Relaxed structures: BiAlO3

The amount of Ir in BiAlO3 was varied, by putting it in place of one Bi atom in cells of 40 and 20 atoms. In each cell the atoms and the lattice relaxed.

BiAlO3 (R3c), relaxed in MS-PBEl (VASP):
{"group": "R3c", "cell": {"a": 5.402, "c": 13.427}, "sites": [["Al", "6a", 0, 0, 0.2212], ["Bi", "6a", 0, 0, 0.4963], ["O", "18b", 0.1293, 0.3438, 0.293]]}

BiAlO3 (R3c), relaxed in r2SCAN+D3(BJ)+SOC (our DFT code):
{"group": "R3c", "cell": {"a": 5.36, "c": 13.32}, "sites": [["Al", "6a", 0, 0, 0.2785], ["Bi", "6a", 0, 0, 0.002], ["O", "18b", 0.0114, 0.4732, 0.041]]}

BiAlO3 (R3c), relaxed in HSE12 (our DFT code):
{"group": "R3c", "cell": {"a": 5.356, "c": 13.364}, "sites": [["Al", "6a", 0, 0, 0.2218], ["Bi", "6a", 0, 0, 0.0006], ["O", "18b", 0.1436, 0.3454, 0.2913]]}

BiAlO3 (R3c), relaxed in rev-vdW-DF2 (CP2K):
{"group": "R3c", "cell": {"a": 5.435, "c": 13.41}, "sites": [["Al", "6a", 0, 0, 0.2213], ["Bi", "6a", 0, 0, 0.4918], ["O", "18b", 0.1262, 0.3426, 0.2944]]}

Ir substituting for Bi in BiAlO3 (R3c), 12.5% Ir, relaxed in HSE06 (our DFT code):
{"group": "R3", "cell": {"a": 10.663, "c": 13.318}, "sites": [["Al", "3a", 0, 0, 0.2791], ["Al", "3a", 0, 0, 0.7747], ["Al", "9b", 0.0049, 0.5008, 0.7781], ["Al", "9b", 0.1681, 0.3382, 0.6136], ["Bi", "3a", 0, 0, 0.5035], ["Bi", "9b", 0.002, 0.4958, 0.0051], ["Bi", "9b", 0.1683, 0.8255, 0.8381], ["Ir", "3a", 0, 0, 0.9757], ["O", "9b", 0.0003, 0.7244, 0.5371], ["O", "9b", 0.0563, 0.3815, 0.7095], ["O", "9b", 0.0592, 0.8837, 0.7081], ["O", "9b", 0.0677, 0.1736, 0.21], ["O", "9b", 0.109, 0.4351, 0.2105], ["O", "9b", 0.1324, 0.6686, 0.7048], ["O", "9b", 0.1566, 0.0432, 0.8755], ["O", "9b", 0.1634, 0.0982, 0.3748]]}

Ir substituting for Bi in BiAlO3 (R3c), 12.5% Ir, relaxed in PBEsol (our DFT code):
{"group": "R3", "cell": {"a": 10.67, "c": 13.256}, "sites": [["Al", "3a", 0, 0, 0.2798], ["Al", "3a", 0, 0, 0.7743], ["Al", "9b", 0.0052, 0.5012, 0.7785], ["Al", "9b", 0.1675, 0.3379, 0.6141], ["Bi", "3a", 0, 0, 0.5088], ["Bi", "9b", 0.003, 0.4975, 0.0097], ["Bi", "9b", 0.1698, 0.8251, 0.8423], ["Ir", "3a", 0, 0, 0.9755], ["O", "9b", 0.0016, 0.7232, 0.5352], ["O", "9b", 0.0548, 0.3804, 0.7085], ["O", "9b", 0.0571, 0.8821, 0.7063], ["O", "9b", 0.0668, 0.1738, 0.2094], ["O", "9b", 0.1114, 0.4376, 0.2089], ["O", "9b", 0.1355, 0.6678, 0.7029], ["O", "9b", 0.1571, 0.0407, 0.8744], ["O", "9b", 0.1643, 0.1017, 0.3731]]}

Ir substituting for Bi in BiAlO3 (R3c), 12.5% Ir, relaxed in r2SCAN (our DFT code):
{"group": "R3", "cell": {"a": 10.684, "c": 13.316}, "sites": [["Al", "3a", 0, 0, 0.2792], ["Al", "3a", 0, 0, 0.7745], ["Al", "9b", 0.0048, 0.5008, 0.7782], ["Al", "9b", 0.1678, 0.3377, 0.6138], ["Bi", "3a", 0, 0, 0.5054], ["Bi", "9b", 0.0022, 0.4963, 0.0068], ["Bi", "9b", 0.1686, 0.8254, 0.8397], ["Ir", "3a", 0, 0, 0.9762], ["O", "9b", 0.0005, 0.7243, 0.5367], ["O", "9b", 0.0563, 0.3819, 0.709], ["O", "9b", 0.0589, 0.884, 0.7074], ["O", "9b", 0.0672, 0.1735, 0.2096], ["O", "9b", 0.1094, 0.4358, 0.2098], ["O", "9b", 0.1313, 0.6685, 0.7045], ["O", "9b", 0.1573, 0.0438, 0.8749], ["O", "9b", 0.1636, 0.0994, 0.3741]]}

Ir substituting for Bi in BiAlO3 (R3c), 12.5% Ir, relaxed in MS-PBEl (VASP):
{"group": "R3", "cell": {"a": 10.744, "c": 13.405}, "sites": [["Al", "3a", 0, 0, 0.2796], ["Al", "3a", 0, 0, 0.7751], ["Al", "9b", 0.005, 0.5007, 0.7784], ["Al", "9b", 0.1674, 0.338, 0.6143], ["Bi", "3a", 0, 0, 0.5059], ["Bi", "9b", 0.002, 0.4974, 0.007], ["Bi", "9b", 0.1689, 0.8252, 0.84], ["Ir", "3a", 0, 0, 0.9757], ["O", "9b", 0.0009, 0.7234, 0.5368], ["O", "9b", 0.0552, 0.3811, 0.7087], ["O", "9b", 0.0579, 0.8832, 0.7073], ["O", "9b", 0.0663, 0.1733, 0.2094], ["O", "9b", 0.1106, 0.4372, 0.2094], ["O", "9b", 0.1331, 0.6682, 0.704], ["O", "9b", 0.1574, 0.0424, 0.8749], ["O", "9b", 0.1641, 0.1016, 0.3738]]}

Ir substituting for Bi in BiAlO3 (R3c), 12.5% Ir, relaxed in r2SCAN+D3(BJ)+SOC (our DFT code):
{"group": "R3", "cell": {"a": 10.657, "c": 13.263}, "sites": [["Al", "3a", 0, 0, 0.2793], ["Al", "3a", 0, 0, 0.7743], ["Al", "9b", 0.0047, 0.5012, 0.7786], ["Al", "9b", 0.168, 0.3375, 0.6137], ["Bi", "3a", 0, 0, 0.5054], ["Bi", "9b", 0.0026, 0.4955, 0.0071], ["Bi", "9b", 0.168, 0.8257, 0.8398], ["Ir", "3a", 0, 0, 0.9769], ["O", "9b", 0.0007, 0.7252, 0.5361], ["O", "9b", 0.0571, 0.3829, 0.7088], ["O", "9b", 0.0598, 0.8847, 0.7072], ["O", "9b", 0.0681, 0.1734, 0.2095], ["O", "9b", 0.1086, 0.4346, 0.2099], ["O", "9b", 0.1312, 0.6686, 0.7044], ["O", "9b", 0.1574, 0.0447, 0.8747], ["O", "9b", 0.1635, 0.0977, 0.3743]]}

Ir substituting for Bi in BiAlO3 (R3c), 12.5% Ir, relaxed in HSE12 (our DFT code):
{"group": "R3", "cell": {"a": 10.64, "c": 13.289}, "sites": [["Al", "3a", 0, 0, 0.279], ["Al", "3a", 0, 0, 0.7746], ["Al", "9b", 0.0049, 0.5009, 0.7781], ["Al", "9b", 0.1682, 0.3381, 0.6134], ["Bi", "3a", 0, 0, 0.503], ["Bi", "9b", 0.0021, 0.4953, 0.0048], ["Bi", "9b", 0.168, 0.8256, 0.8376], ["Ir", "3a", 0, 0, 0.9757], ["O", "9b", 0.0002, 0.7249, 0.5371], ["O", "9b", 0.0567, 0.3818, 0.7097], ["O", "9b", 0.0598, 0.8841, 0.7083], ["O", "9b", 0.0682, 0.1737, 0.2101], ["O", "9b", 0.1084, 0.4343, 0.2108], ["O", "9b", 0.1321, 0.6687, 0.705], ["O", "9b", 0.1566, 0.0437, 0.8755], ["O", "9b", 0.1631, 0.097, 0.375]]}

Ir substituting for Bi in BiAlO3 (R3c), 12.5% Ir, relaxed in rev-vdW-DF2 (CP2K):
{"group": "R3", "cell": {"a": 10.806, "c": 13.409}, "sites": [["Al", "3a", 0, 0, 0.2791], ["Al", "3a", 0, 0, 0.7745], ["Al", "9b", 0.0057, 0.5011, 0.7782], ["Al", "9b", 0.1671, 0.3382, 0.6144], ["Bi", "3a", 0, 0, 0.5102], ["Bi", "9b", 0.0028, 0.498, 0.011], ["Bi", "9b", 0.1695, 0.8248, 0.8437], ["Ir", "3a", 0, 0, 0.976], ["O", "9b", 0.0033, 0.7252, 0.5349], ["O", "9b", 0.0558, 0.3819, 0.7082], ["O", "9b", 0.0584, 0.8846, 0.7061], ["O", "9b", 0.0685, 0.1736, 0.209], ["O", "9b", 0.11, 0.4367, 0.2083], ["O", "9b", 0.1331, 0.6669, 0.7019], ["O", "9b", 0.1566, 0.0416, 0.875], ["O", "9b", 0.1653, 0.1013, 0.3724]]}

Ir substituting for Bi in BiAlO3 (R3c), 25% Ir, relaxed in HSE06 (our DFT code):
20
Lattice="-5.2831 0 0 2.6416 -4.5753 0 2.6416 -1.5251 8.9184" pbc="T T T"
O -0.588 -4.617 0.556
O 1.651 -2.776 0.556
O -1.062 -1.758 0.556
Al 0 -3.05 1.464
Bi -2.642 -1.525 2.308
O 1.113 -4.032 2.799
O -1.407 -3.523 2.799
O 0.294 -1.596 2.799
Al 2.642 -4.575 3.715
Bi 0 -3.05 4.484
O -1.248 -5.117 5.006
O 2.414 -3.097 5.006
O -1.166 -0.936 5.006
Al -2.642 -1.525 5.912
Bi 2.642 -4.575 6.766
O 0.323 -4.626 7.279
O -1.526 -2.542 7.279
O 1.203 -1.983 7.279
Al 0 -3.05 8.298
Ir -2.642 -1.525 8.62

Ir substituting for Bi in BiAlO3 (R3c), 25% Ir, relaxed in PBEsol (our DFT code):
20
Lattice="-5.2901 0 0 2.645 -4.5813 0 2.645 -1.5271 8.8948" pbc="T T T"
O -0.606 -4.614 0.537
O 1.654 -2.799 0.537
O -1.048 -1.75 0.537
Al 0 -3.054 1.464
Bi -2.645 -1.527 2.356
O 1.107 -4.049 2.78
O -1.415 -3.516 2.78
O 0.308 -1.598 2.78
Al 2.645 -4.581 3.702
Bi 0 -3.054 4.511
O -1.24 -5.113 4.977
O 2.403 -3.098 4.977
O -1.163 -0.951 4.977
Al -2.645 -1.527 5.897
Bi 2.645 -4.581 6.791
O 0.33 -4.627 7.25
O -1.527 -2.554 7.25
O 1.197 -1.982 7.25
Al 0 -3.054 8.297
Ir -2.645 -1.527 8.598

Ir substituting for Bi in BiAlO3 (R3c), 25% Ir, relaxed in r2SCAN (our DFT code):
20
Lattice="-5.2973 0 0 2.6486 -4.5876 0 2.6486 -1.5292 8.9177" pbc="T T T"
O -0.576 -4.626 0.549
O 1.646 -2.773 0.549
O -1.07 -1.776 0.549
Al 0 -3.058 1.468
Bi -2.649 -1.529 2.328
O 1.118 -4.043 2.794
O -1.412 -3.534 2.794
O 0.294 -1.598 2.794
Al 2.649 -4.588 3.712
Bi 0 -3.058 4.501
O -1.248 -5.129 5
O 2.417 -3.104 5
O -1.17 -0.942 5
Al -2.649 -1.529 5.909
Bi 2.649 -4.588 6.786
O 0.321 -4.633 7.271
O -1.525 -2.549 7.271
O 1.204 -1.993 7.271
Al 0 -3.058 8.303
Ir -2.649 -1.529 8.627

Ir substituting for Bi in BiAlO3 (R3c), 25% Ir, relaxed in MS-PBEl (VASP):
20
Lattice="-5.3256 0 0 2.6628 -4.6121 0 2.6628 -1.5374 8.9826" pbc="T T T"
O -0.594 -4.646 0.547
O 1.657 -2.803 0.547
O -1.064 -1.775 0.547
Al 0 -3.075 1.48
Bi -2.663 -1.537 2.349
O 1.12 -4.075 2.813
O -1.426 -3.545 2.813
O 0.306 -1.605 2.813
Al 2.663 -4.612 3.745
Bi 0 -3.075 4.536
O -1.248 -5.15 5.036
O 2.421 -3.118 5.036
O -1.173 -0.957 5.036
Al -2.663 -1.537 5.958
Bi 2.663 -4.612 6.837
O 0.33 -4.655 7.325
O -1.534 -2.57 7.325
O 1.204 -1.999 7.325
Al 0 -3.075 8.375
Ir -2.663 -1.537 8.68

Ir substituting for Bi in BiAlO3 (R3c), 25% Ir, relaxed in r2SCAN+D3(BJ)+SOC (our DFT code):
20
Lattice="-5.2841 0 0 2.642 -4.5761 0 2.642 -1.5254 8.8817" pbc="T T T"
O -0.573 -4.616 0.548
O 1.642 -2.764 0.548
O -1.069 -1.772 0.548
Al 0 -3.051 1.464
Bi -2.642 -1.525 2.325
O 1.121 -4.025 2.779
O -1.404 -3.534 2.779
O 0.283 -1.593 2.779
Al 2.642 -4.576 3.7
Bi 0 -3.051 4.485
O -1.249 -5.124 4.977
O 2.421 -3.096 4.977
O -1.171 -0.932 4.977
Al -2.642 -1.525 5.888
Bi 2.642 -4.576 6.757
O 0.313 -4.623 7.241
O -1.518 -2.536 7.241
O 1.205 -1.994 7.241
Al 0 -3.051 8.266
Ir -2.642 -1.525 8.603

Ir substituting for Bi in BiAlO3 (R3c), 25% Ir, relaxed in HSE12 (our DFT code):
20
Lattice="-5.2715 0 0 2.6358 -4.5653 0 2.6358 -1.5218 8.8971" pbc="T T T"
O -0.585 -4.608 0.557
O 1.647 -2.767 0.557
O -1.063 -1.755 0.557
Al 0 -3.044 1.46
Bi -2.636 -1.522 2.297
O 1.112 -4.019 2.794
O -1.401 -3.519 2.794
O 0.288 -1.593 2.794
Al 2.636 -4.565 3.705
Bi 0 -3.044 4.47
O -1.248 -5.11 4.995
O 2.414 -3.091 4.995
O -1.165 -0.93 4.995
Al -2.636 -1.522 5.897
Bi 2.636 -4.565 6.745
O 0.319 -4.616 7.262
O -1.522 -2.533 7.262
O 1.203 -1.981 7.262
Al 0 -3.044 8.273
Ir -2.636 -1.522 8.601

Ir substituting for Bi in BiAlO3 (R3c), 25% Ir, relaxed in rev-vdW-DF2 (CP2K):
20
Lattice="-5.3548 0 0 2.6774 -4.6373 0 2.6774 -1.5458 8.9941" pbc="T T T"
O -0.601 -4.659 0.528
O 1.658 -2.828 0.528
O -1.057 -1.787 0.528
Al 0 -3.092 1.478
Bi -2.677 -1.546 2.382
O 1.132 -4.09 2.808
O -1.431 -3.573 2.808
O 0.299 -1.612 2.808
Al 2.677 -4.637 3.738
Bi 0 -3.092 4.576
O -1.256 -5.188 5.034
O 2.444 -3.13 5.034
O -1.188 -0.956 5.034
Al -2.677 -1.546 5.955
Bi 2.677 -4.637 6.889
O 0.32 -4.686 7.339
O -1.54 -2.571 7.339
O 1.221 -2.018 7.339
Al 0 -3.092 8.388
Ir -2.677 -1.546 8.7
